Relaxed structures: In3AlAs4

One point defect at a time was put into In3AlAs4: In-on-Al antisite; As vacancy (next to 2 Al and 2 In); In vacancy (site 2 of 2). The perfect cell has 32 atoms. Its lattice was held, and the atoms relaxed.

In3AlAs4 (Amm2), relaxed in r2SCAN+D3(BJ):
{"group": "Amm2", "cell": {"a": 4.221, "b": 8.444, "c": 11.935}, "sites": [["Al", "2b", 0.5, 0, 0.8753], ["As", "2a", 0, 0, 0.5], ["As", "2a", 0, 0, 0.9895], ["As", "4e", 0.5, 0.2391, 0.7554], ["In", "2b", 0.5, 0, 0.3741], ["In", "4d", 0, 0.2485, 0.1251]]}

A neutral In-on-Al antisite in In3AlAs4 (Amm2), 32-atom cell, relaxed in r2SCAN:
{"group": "Cmm2", "cell": {"a": 8.483, "b": 16.967, "c": 11.993}, "sites": [["Al", "2a", 0, 0, 0.1241], ["Al", "4e", 0, 0.2514, 0.6252], ["As", "4c", 0.25, 0.25, 0.5128], ["As", "4c", 0.25, 0.25, 0.9999], ["As", "4d", 0.2382, 0, 0.003], ["As", "4d", 0.2497, 0.5, 0.4999], ["As", "4e", 0, 0.1183, 0.245], ["As", "4e", 0, 0.1314, 0.7418], ["As", "4e", 0, 0.3701, 0.7452], ["As", "4e", 0, 0.3732, 0.2519], ["In", "2a", 0, 0, 0.6251], ["In", "2b", 0, 0.5, 0.1247], ["In", "2b", 0, 0.5, 0.6259], ["In", "4e", 0, 0.2476, 0.1257], ["In", "8f", 0.2474, 0.1267, 0.3772], ["In", "8f", 0.2478, 0.1256, 0.8726]]}

A neutral In-on-Al antisite in In3AlAs4 (Amm2), 32-atom cell, relaxed in PBEsol:
{"group": "Cmm2", "cell": {"a": 8.464, "b": 16.917, "c": 11.947}, "sites": [["Al", "2a", 0, 0, 0.124], ["Al", "4e", 0, 0.2515, 0.6249], ["As", "4c", 0.25, 0.25, 0.5126], ["As", "4c", 0.25, 0.25, 0], ["As", "4d", 0.2386, 0, 0.0029], ["As", "4d", 0.2496, 0.5, 0.4999], ["As", "4e", 0, 0.1184, 0.2452], ["As", "4e", 0, 0.1312, 0.7419], ["As", "4e", 0, 0.3703, 0.7455], ["As", "4e", 0, 0.3733, 0.2519], ["In", "2a", 0, 0, 0.6251], ["In", "2b", 0, 0.5, 0.1246], ["In", "2b", 0, 0.5, 0.626], ["In", "4e", 0, 0.2477, 0.1257], ["In", "8f", 0.2474, 0.1267, 0.3772], ["In", "8f", 0.2477, 0.1255, 0.8726]]}

A neutral In-on-Al antisite in In3AlAs4 (Amm2), 32-atom cell, relaxed in r2SCAN+D3(BJ):
{"group": "Cmm2", "cell": {"a": 8.442, "b": 16.888, "c": 11.935}, "sites": [["Al", "2a", 0, 0, 0.124], ["Al", "4e", 0, 0.2515, 0.625], ["As", "4c", 0.25, 0.25, 0.5129], ["As", "4c", 0.25, 0.25, 0.9999], ["As", "4d", 0.2381, 0, 0.003], ["As", "4d", 0.2497, 0.5, 0.4999], ["As", "4e", 0, 0.1182, 0.2449], ["As", "4e", 0, 0.1315, 0.7417], ["As", "4e", 0, 0.3701, 0.7452], ["As", "4e", 0, 0.3732, 0.2519], ["In", "2a", 0, 0, 0.6253], ["In", "2b", 0, 0.5, 0.1246], ["In", "2b", 0, 0.5, 0.626], ["In", "4e", 0, 0.2477, 0.1258], ["In", "8f", 0.2472, 0.1268, 0.3773], ["In", "8f", 0.2477, 0.1255, 0.8726]]}

A neutral As vacancy (next to 2 Al and 2 In) in In3AlAs4 (Amm2), 32-atom cell, spin-polarized, relaxed in r2SCAN:
{"group": "Cmm2", "cell": {"a": 8.483, "b": 16.967, "c": 11.993}, "sites": [["Al", "4c", 0.25, 0.25, 0.6296], ["Al", "4d", 0.2173, 0.5, 0.1365], ["As", "2a", 0, 0, 0.5029], ["As", "2b", 0, 0.5, 0.0014], ["As", "2b", 0, 0.5, 0.493], ["As", "4e", 0, 0.2328, 0.9912], ["As", "4e", 0, 0.2481, 0.5144], ["As", "8f", 0.2468, 0.129, 0.7468], ["As", "8f", 0.2483, 0.3778, 0.2436], ["In", "4c", 0.25, 0.25, 0.1162], ["In", "4d", 0.242, 0.5, 0.6249], ["In", "4e", 0, 0.0916, 0.8777], ["In", "4e", 0, 0.1245, 0.3758], ["In", "4e", 0, 0.3658, 0.8724], ["In", "4e", 0, 0.3706, 0.3767]]}

A neutral As vacancy (next to 2 Al and 2 In) in In3AlAs4 (Amm2), 32-atom cell, spin-polarized, relaxed in PBEsol (doubtful):
{"group": "Cmm2", "cell": {"a": 8.464, "b": 16.917, "c": 11.947}, "sites": [["Al", "4c", 0.25, 0.25, 0.6296], ["Al", "4d", 0.2083, 0.5, 0.1422], ["As", "2a", 0, 0, 0.504], ["As", "2b", 0, 0.5, 0.4917], ["As", "2b", 0, 0.5, 0.9997], ["As", "4e", 0, 0.2323, 0.9889], ["As", "4e", 0, 0.2485, 0.514], ["As", "8f", 0.2449, 0.1287, 0.7475], ["As", "8f", 0.2499, 0.3766, 0.2432], ["In", "4c", 0.25, 0.25, 0.1132], ["In", "4d", 0.241, 0.5, 0.6251], ["In", "4e", 0, 0.0903, 0.8796], ["In", "4e", 0, 0.1242, 0.3768], ["In", "4e", 0, 0.3653, 0.871], ["In", "4e", 0, 0.3705, 0.3754]]}

A neutral As vacancy (next to 2 Al and 2 In) in In3AlAs4 (Amm2), 32-atom cell, spin-polarized, relaxed in r2SCAN+D3(BJ):
{"group": "Cmm2", "cell": {"a": 8.442, "b": 16.888, "c": 11.935}, "sites": [["Al", "4c", 0.25, 0.25, 0.6299], ["Al", "4d", 0.2196, 0.5, 0.1345], ["As", "2a", 0, 0, 0.5029], ["As", "2b", 0, 0.5, 0.0005], ["As", "2b", 0, 0.5, 0.4932], ["As", "4e", 0, 0.2328, 0.9912], ["As", "4e", 0, 0.2484, 0.5145], ["As", "8f", 0.2456, 0.129, 0.7473], ["As", "8f", 0.2487, 0.3781, 0.2431], ["In", "4c", 0.25, 0.25, 0.1165], ["In", "4d", 0.2422, 0.5, 0.6253], ["In", "4e", 0, 0.0911, 0.88], ["In", "4e", 0, 0.1247, 0.3758], ["In", "4e", 0, 0.3658, 0.8719], ["In", "4e", 0, 0.3707, 0.3763]]}

A neutral In vacancy (site 2 of 2) in In3AlAs4 (Amm2), 32-atom cell, relaxed in r2SCAN:
{"group": "Cmm2", "cell": {"a": 8.483, "b": 16.967, "c": 11.993}, "sites": [["Al", "2a", 0, 0, 0.1237], ["Al", "2b", 0, 0.5, 0.124], ["Al", "4e", 0, 0.2517, 0.6248], ["As", "4c", 0.25, 0.25, 0.5094], ["As", "4c", 0.25, 0.25, 0.9971], ["As", "4d", 0.2179, 0.5, 0.5211], ["As", "4d", 0.2495, 0.5, 0.0082], ["As", "4e", 0, 0.1167, 0.2502], ["As", "4e", 0, 0.1303, 0.7441], ["As", "4e", 0, 0.3792, 0.7284], ["As", "4e", 0, 0.38, 0.2448], ["In", "2a", 0, 0, 0.6178], ["In", "4e", 0, 0.2469, 0.1271], ["In", "8f", 0.2414, 0.3769, 0.8673], ["In", "8f", 0.2461, 0.3796, 0.3822]]}

A neutral In vacancy (site 2 of 2) in In3AlAs4 (Amm2), 32-atom cell, relaxed in PBEsol:
{"group": "Cmm2", "cell": {"a": 8.464, "b": 16.917, "c": 11.947}, "sites": [["Al", "2a", 0, 0, 0.1233], ["Al", "2b", 0, 0.5, 0.1239], ["Al", "4e", 0, 0.2531, 0.6256], ["As", "4c", 0.25, 0.25, 0.5096], ["As", "4c", 0.25, 0.25, 0.9959], ["As", "4d", 0.2086, 0.5, 0.5273], ["As", "4d", 0.2494, 0.5, 0.0073], ["As", "4e", 0, 0.1162, 0.2521], ["As", "4e", 0, 0.1304, 0.7437], ["As", "4e", 0, 0.3796, 0.2455], ["As", "4e", 0, 0.385, 0.7225], ["In", "2a", 0, 0, 0.6153], ["In", "4e", 0, 0.2461, 0.1273], ["In", "8f", 0.2387, 0.3771, 0.8656], ["In", "8f", 0.2457, 0.3809, 0.3839]]}

A neutral In vacancy (site 2 of 2) in In3AlAs4 (Amm2), 32-atom cell, relaxed in r2SCAN+D3(BJ):
{"group": "Cmm2", "cell": {"a": 8.442, "b": 16.888, "c": 11.935}, "sites": [["Al", "2a", 0, 0, 0.1236], ["Al", "2b", 0, 0.5, 0.1238], ["Al", "4e", 0, 0.2522, 0.625], ["As", "4c", 0.25, 0.25, 0.5095], ["As", "4c", 0.25, 0.25, 0.9966], ["As", "4d", 0.2146, 0.5, 0.5233], ["As", "4d", 0.2496, 0.5, 0.0081], ["As", "4e", 0, 0.1164, 0.2509], ["As", "4e", 0, 0.1305, 0.7439], ["As", "4e", 0, 0.38, 0.2448], ["As", "4e", 0, 0.381, 0.7263], ["In", "2a", 0, 0, 0.6169], ["In", "4e", 0, 0.2465, 0.1273], ["In", "8f", 0.2405, 0.3771, 0.8668], ["In", "8f", 0.2458, 0.38, 0.3829]]}
